Relaxed structures: Ba3Al2GeSi

The outermost plane of Al on both faces of a (100) film of Ba3Al2GeSi was replaced by Mg, Zn or Cd. The film has 35 atoms in its cell. They relaxed, at the in-plane lattice that an earlier step gave it.

A (100) film of Ba3Al2GeSi, about 11 Å thick (on the ordered crystal's own axes), relaxed in PBEsol:
35
Lattice="5.0158 0 0 0 19.8676 0 0 0 21.5651" pbc="T T F"
Ba 0 3.603 6.166
Ba 2.508 17.42 6.336
Ba 2.508 9.805 6.387
Al 0 14.908 6.545
Si 2.508 0.976 6.637
Ge 2.508 6.358 6.6
Al 0 12.303 6.618
Ba 0 0.024 8.62
Al 2.508 2.342 8.611
Al 2.508 4.941 8.586
Ba 0 7.292 8.609
Si 0 10.87 8.649
Ba 2.508 13.597 8.643
Ge 0 16.347 8.633
Si 2.508 1.077 10.783
Ba 0 3.654 10.783
Ge 2.508 6.264 10.783
Ba 2.508 9.818 10.783
Al 0 12.271 10.783
Al 0 14.902 10.783
Ba 2.508 17.382 10.783
Ba 0 0.024 12.945
Si 0 10.87 12.916
Ba 2.508 13.597 12.923
Ge 0 16.347 12.932
Al 2.508 2.342 12.954
Al 2.508 4.941 12.979
Ba 0 7.292 12.957
Si 2.508 0.976 14.928
Al 0 12.303 14.947
Ge 2.508 6.358 14.965
Al 0 14.908 15.02
Ba 2.508 9.805 15.178
Ba 2.508 17.42 15.229
Ba 0 3.603 15.399

A (100) film of Ba3Al2GeSi, about 11 Å thick (on the ordered crystal's own axes), relaxed in r2SCAN:
35
Lattice="5.0158 0 0 0 19.8676 0 0 0 21.5651" pbc="T T F"
Ba 0 3.614 6.04
Ba 2.508 17.434 6.04
Ba 2.508 9.804 6.228
Al 0 15.014 6.257
Ge 2.508 6.325 6.542
Al 0 12.368 6.509
Si 2.508 0.999 6.573
Ba 2.508 13.626 8.538
Ba 0 19.805 8.548
Al 2.508 2.314 8.577
Al 2.508 4.948 8.554
Ba 0 7.323 8.564
Si 0 10.96 8.56
Ge 0 16.168 8.552
Si 2.508 1.059 10.783
Ba 0 3.636 10.783
Ge 2.508 6.255 10.783
Ba 2.508 9.846 10.783
Al 0 12.272 10.783
Al 0 14.879 10.783
Ba 2.508 17.325 10.783
Al 2.508 2.314 12.989
Al 2.508 4.948 13.011
Ba 0 7.323 13.002
Si 0 10.96 13.006
Ba 2.508 13.626 13.027
Ge 0 16.168 13.013
Ba 0 19.805 13.017
Si 2.508 0.999 14.992
Ge 2.508 6.325 15.023
Al 0 12.368 15.056
Ba 2.508 9.804 15.338
Al 0 15.014 15.308
Ba 0 3.614 15.525
Ba 2.508 17.434 15.525

A (100) film of Ba3Al2GeSi, about 11 Å thick (on the ordered crystal's own axes), with Mg for the outermost Al, relaxed in PBEsol:
35
Lattice="5.0158 0 0 0 19.8676 0 0 0 22.2323" pbc="T T F"
Ba 0 3.62 6.482
Mg 0 12.136 6.586
Mg 0 15.047 6.559
Ba 2.508 9.54 6.814
Ba 2.508 17.682 6.783
Ge 2.508 6.269 6.907
Si 2.508 1.063 6.962
Si 0 10.862 8.95
Ba 2.508 13.575 8.938
Ge 0 16.35 8.926
Ba 0 0.062 8.977
Al 2.508 2.363 8.975
Al 2.508 4.945 8.95
Ba 0 7.27 8.958
Si 2.508 1.054 11.116
Ba 0 3.667 11.116
Ge 2.508 6.299 11.116
Ba 2.508 9.852 11.116
Al 0 12.223 11.116
Al 0 14.938 11.116
Ba 2.508 17.342 11.116
Ba 0 0.062 13.256
Al 2.508 2.363 13.257
Al 2.508 4.945 13.282
Ba 0 7.27 13.275
Si 0 10.862 13.283
Ba 2.508 13.575 13.295
Ge 0 16.35 13.306
Si 2.508 1.063 15.27
Ge 2.508 6.269 15.326
Ba 2.508 9.54 15.418
Ba 2.508 17.682 15.449
Mg 0 12.136 15.646
Ba 0 3.62 15.75
Mg 0 15.047 15.673

A (100) film of Ba3Al2GeSi, about 11 Å thick (on the ordered crystal's own axes), with Mg for the outermost Al, relaxed in r2SCAN:
35
Lattice="5.0158 0 0 0 19.8676 0 0 0 22.2323" pbc="T T F"
Ba 0 3.635 6.378
Mg 0 15.06 6.437
Mg 0 12.119 6.466
Ba 2.508 9.506 6.602
Ba 2.508 17.704 6.587
Si 2.508 1.074 6.918
Ge 2.508 6.253 6.868
Ba 2.508 13.584 8.847
Ba 0 0.02 8.936
Al 2.508 2.357 8.94
Al 2.508 4.949 8.919
Ba 0 7.308 8.922
Si 0 10.952 8.892
Ge 0 16.258 8.864
Si 2.508 1.061 11.116
Ba 0 3.668 11.116
Ge 2.508 6.293 11.116
Ba 2.508 9.87 11.116
Al 0 12.245 11.116
Al 0 14.924 11.116
Ba 2.508 17.325 11.116
Ba 0 0.02 13.297
Al 2.508 2.357 13.292
Al 2.508 4.949 13.314
Ba 0 7.308 13.311
Si 0 10.952 13.341
Ba 2.508 13.584 13.385
Ge 0 16.258 13.369
Si 2.508 1.074 15.314
Ge 2.508 6.253 15.364
Ba 2.508 9.506 15.63
Ba 2.508 17.704 15.645
Mg 0 12.119 15.767
Mg 0 15.06 15.796
Ba 0 3.635 15.855

A (100) film of Ba3Al2GeSi, about 11 Å thick (on the ordered crystal's own axes), with Zn for the outermost Al, relaxed in PBEsol:
35
Lattice="5.0158 0 0 0 19.8676 0 0 0 22.2323" pbc="T T F"
Ba 0 3.616 6.468
Ba 2.508 9.742 6.843
Ba 2.508 17.489 6.824
Ge 2.508 6.354 6.897
Si 2.508 0.986 6.952
Zn 0 14.793 7.245
Zn 0 12.351 7.278
Al 2.508 2.359 8.927
Al 2.508 4.951 8.899
Ba 0 0.09 8.967
Ba 0 7.25 8.95
Si 0 10.714 9
Ge 0 16.506 8.97
Ba 2.508 13.58 9.098
Si 2.508 1.129 11.116
Ba 0 3.668 11.116
Ge 2.508 6.226 11.116
Ba 2.508 9.76 11.116
Al 0 12.209 11.116
Al 0 14.951 11.116
Ba 2.508 17.437 11.116
Ba 2.508 13.58 13.135
Si 0 10.714 13.233
Ba 0 0.09 13.265
Al 2.508 2.359 13.306
Al 2.508 4.951 13.333
Ba 0 7.25 13.282
Ge 0 16.506 13.262
Zn 0 12.351 14.954
Zn 0 14.793 14.987
Si 2.508 0.986 15.281
Ge 2.508 6.354 15.335
Ba 2.508 9.742 15.389
Ba 2.508 17.489 15.408
Ba 0 3.616 15.765

A (100) film of Ba3Al2GeSi, about 11 Å thick (on the ordered crystal's own axes), with Zn for the outermost Al, relaxed in r2SCAN:
35
Lattice="5.0158 0 0 0 19.8676 0 0 0 22.2323" pbc="T T F"
Ba 0 3.629 6.384
Ba 2.508 9.779 6.648
Ba 2.508 17.442 6.648
Si 2.508 0.963 6.921
Ge 2.508 6.373 6.873
Zn 0 12.309 6.926
Zn 0 14.824 6.87
Ba 0 0.016 8.933
Al 2.508 2.345 8.896
Al 2.508 4.962 8.873
Ba 0 7.318 8.915
Si 0 10.939 8.926
Ba 2.508 13.591 8.903
Ge 0 16.277 8.897
Si 2.508 1.103 11.116
Ba 0 3.671 11.116
Ge 2.508 6.254 11.116
Ba 2.508 9.836 11.116
Al 0 12.272 11.116
Al 0 14.908 11.116
Ba 2.508 17.365 11.116
Ba 0 0.016 13.299
Al 2.508 2.345 13.336
Ba 0 7.318 13.317
Si 0 10.939 13.306
Ba 2.508 13.591 13.329
Ge 0 16.277 13.335
Al 2.508 4.962 13.359
Si 2.508 0.963 15.312
Zn 0 12.309 15.306
Ge 2.508 6.373 15.359
Zn 0 14.824 15.363
Ba 2.508 9.779 15.585
Ba 2.508 17.442 15.584
Ba 0 3.629 15.848

A (100) film of Ba3Al2GeSi, about 11 Å thick (on the ordered crystal's own axes), with Cd for the outermost Al, relaxed in PBEsol:
35
Lattice="5.0158 0 0 0 19.8676 0 0 0 22.2323" pbc="T T F"
Ba 0 3.613 6.486
Cd 0 14.976 6.612
Cd 0 12.194 6.685
Ba 2.508 9.673 6.802
Ba 2.508 17.548 6.781
Ge 2.508 6.337 6.912
Si 2.508 0.996 6.965
Al 2.508 2.356 8.946
Al 2.508 4.948 8.92
Ba 2.508 13.588 8.902
Ba 0 0.054 8.98
Ba 0 7.277 8.963
Si 0 10.839 9.011
Ge 0 16.377 8.992
Si 2.508 1.094 11.116
Ba 0 3.666 11.116
Ge 2.508 6.258 11.116
Ba 2.508 9.815 11.116
Al 0 12.243 11.116
Al 0 14.925 11.116
Ba 2.508 17.393 11.116
Si 0 10.839 13.221
Ge 0 16.377 13.24
Ba 0 0.054 13.252
Al 2.508 2.356 13.286
Al 2.508 4.948 13.312
Ba 0 7.277 13.27
Ba 2.508 13.588 13.33
Si 2.508 0.996 15.268
Ge 2.508 6.337 15.32
Ba 2.508 9.673 15.43
Cd 0 12.194 15.547
Ba 2.508 17.548 15.452
Cd 0 14.976 15.62
Ba 0 3.613 15.747

A (100) film of Ba3Al2GeSi, about 11 Å thick (on the ordered crystal's own axes), with Cd for the outermost Al, relaxed in r2SCAN:
35
Lattice="5.0158 0 0 0 19.8676 0 0 0 22.2323" pbc="T T F"
Ba 0 3.631 6.376
Cd 0 14.983 6.449
Ba 2.508 9.641 6.631
Cd 0 12.182 6.559
Ba 2.508 17.563 6.626
Si 2.508 1.012 6.915
Ge 2.508 6.317 6.866
Ba 2.508 13.599 8.819
Ba 0 0.022 8.941
Al 2.508 2.352 8.91
Al 2.508 4.953 8.888
Ba 0 7.306 8.927
Ge 0 16.299 8.936
Si 0 10.909 8.96
Si 2.508 1.1 11.116
Ba 0 3.669 11.116
Ge 2.508 6.253 11.116
Ba 2.508 9.833 11.116
Al 0 12.264 11.116
Al 0 14.911 11.116
Ba 2.508 17.372 11.116
Ba 0 0.022 13.291
Al 2.508 2.352 13.322
Al 2.508 4.953 13.344
Ba 0 7.306 13.305
Si 0 10.909 13.273
Ge 0 16.299 13.296
Ba 2.508 13.599 13.413
Si 2.508 1.012 15.317
Ge 2.508 6.317 15.366
Ba 2.508 9.641 15.601
Ba 2.508 17.563 15.607
Cd 0 12.182 15.673
Cd 0 14.983 15.783
Ba 0 3.631 15.856
